Trigonal Ti4Si2CN from first principles

The starting structure is a calculated one from the Open Quantum Materials Database.

Method
The geometry is from r2SCAN (our DFT code, 500 eV cutoff) under symmetry constraints. Values from PBEsol (our DFT code) follow a separate relaxation.

Computing times, on virtual CPUs of a shared AMD EPYC server
Method | k-points | One run
r2SCAN (our DFT code) | 14×14×3 | 31 s on 1 CPU
PBEsol (our DFT code) | 14×14×3 | 17 s on 1 CPU
r2SCAN+SOC (our DFT code) | 14×14×3 | 75 s on 1 CPU
r2SCAN-L (VASP) | 14×14×3 | not given
HSE06 (our DFT code) | 11×11×3 | 32 s on 4 CPUs
One run is the wall time to compute the 8-atom cell from scratch, at fixed geometry with those k-points, plus any analysis of its bands, orbitals and charges, which differs between methods.

The formation energy's elemental references include diamond-cubic C. The resistivity is only the part that phonons cause in a perfect, ordered crystal, by the Boltzmann equation with harmonic phonons and no thermal expansion. In tests, half of 74 compounds measured 1.1 to 2 times r2SCAN's value, or 1.2 to 2.1 times PBEsol's, in part from their defects. A quarter measured more, carbides often several times as much, and a few about a third less than was computed. The mean over directions is the inverse of the mean conductivity, and is near a polycrystal's value.

Structure
The crystal is trigonal (P-3m1). Its primitive cell in extended XYZ format, in Å:
8
Lattice="3.0108 0 0 -1.5054 2.6074 0 0 0 12.791" pbc="T T T"
C 0 0 0
N 0 0 6.396
Si 0 1.738 9.578
Si 1.505 0.869 3.213
Ti 0 1.738 1.185
Ti 1.505 0.869 11.606
Ti 0 1.738 5.23
Ti 1.505 0.869 7.561

Properties
Property | Method and value
Formation energy (eV/atom) | r2SCAN gives −1.107, PBEsol gives −1.136
Volume per atom (Å³) | r2SCAN gives 12.55, PBEsol gives 12.31
Resistivity from phonons at 300 K (mean over directions), in μΩ cm | r2SCAN gives 16.4, PBEsol gives 14.4
Bulk modulus (GPa) | PBEsol gives 186

It has no band gap in r2SCAN, and the states at the Fermi level are mainly Ti d. It has none in HSE06 either.

Stability
At 0 K, r2SCAN finds no imaginary vibration in a supercell of 400 atoms.